Relaxed structures: ScTaO4

Hydrostatic pressure was applied to ScTaO4. The atoms and the lattice relaxed at each pressure.

ScTaO4 (P-4m2), at 3 GPa, relaxed in PBEsol (Quantum ESPRESSO):
{"group": "P-4m2", "cell": {"a": 3.469, "c": 5.099}, "sites": [["O", "2g", 0, 0.5, 0.2879], ["O", "2g", 0, 0.5, 0.8145], ["Sc", "1c", 0.5, 0.5, 0.5], ["Ta", "1a", 0, 0, 0]]}

ScTaO4 (P-4m2), at 6 GPa, relaxed in PBEsol (Quantum ESPRESSO):
{"group": "P-4m2", "cell": {"a": 3.457, "c": 5.063}, "sites": [["O", "2g", 0, 0.5, 0.286], ["O", "2g", 0, 0.5, 0.8114], ["Sc", "1c", 0.5, 0.5, 0.5], ["Ta", "1a", 0, 0, 0]]}

ScTaO4 (P-4m2), at 9 GPa, relaxed in PBEsol (Quantum ESPRESSO):
{"group": "P-4m2", "cell": {"a": 3.446, "c": 5.03}, "sites": [["O", "2g", 0, 0.5, 0.2842], ["O", "2g", 0, 0.5, 0.8084], ["Sc", "1c", 0.5, 0.5, 0.5], ["Ta", "1a", 0, 0, 0]]}
